Relaxed structures: Ru5Co7

The amount of Ni in Ru5Co7 was varied, by putting it in place of one Ru atom (site 4 of 5) in cells of 36 and 12 atoms. In each cell the atoms and the lattice relaxed.

Ni substituting for Ru (site 4 of 5) in Ru5Co7 (P3m1), 6.67% Ni, spin-polarized, relaxed in PBEsol:
{"group": "P31m", "cell": {"a": 4.48, "c": 24.15}, "sites": [["Co", "1a", 0, 0, 0.05], ["Co", "1a", 0, 0, 0.2093], ["Co", "1a", 0, 0, 0.3683], ["Co", "1a", 0, 0, 0.536], ["Co", "2b", "1/3", "2/3", 0.0499], ["Co", "2b", "1/3", "2/3", 0.2091], ["Co", "2b", "1/3", "2/3", 0.3681], ["Co", "2b", "1/3", "2/3", 0.5358], ["Co", "3c", 0, 0.3286, 0.7935], ["Co", "3c", 0, 0.3332, 0.2887], ["Co", "3c", 0, 0.334, 0.1293], ["Ni", "1a", 0, 0, 0.8774], ["Ru", "1a", 0, 0, 0.7096], ["Ru", "2b", "1/3", "2/3", 0.7093], ["Ru", "2b", "1/3", "2/3", 0.8774], ["Ru", "3c", 0, 0.3295, 0.9657], ["Ru", "3c", 0, 0.3333, 0.4521], ["Ru", "3c", 0, 0.3335, 0.6206]]}

Ni substituting for Ru (site 4 of 5) in Ru5Co7 (P3m1), 20% Ni, spin-polarized, relaxed in PBEsol:
12
Lattice="2.5775 0 0 -1.2887 2.2322 0 0 0 24.0084" pbc="T T T"
Co 1.289 0.744 1.139
Co 0 0 3.059
Co 1.289 0.744 4.991
Co 0 0 6.914
Co 1.289 0.744 8.838
Ru 0 0 10.867
Co 1.289 0.744 12.891
Ru 0 0 14.943
Ru 1.289 0.744 17.09
Co 0 0 19.118
Ni 1.289 0.744 21.066
Ru 0 0 23.135
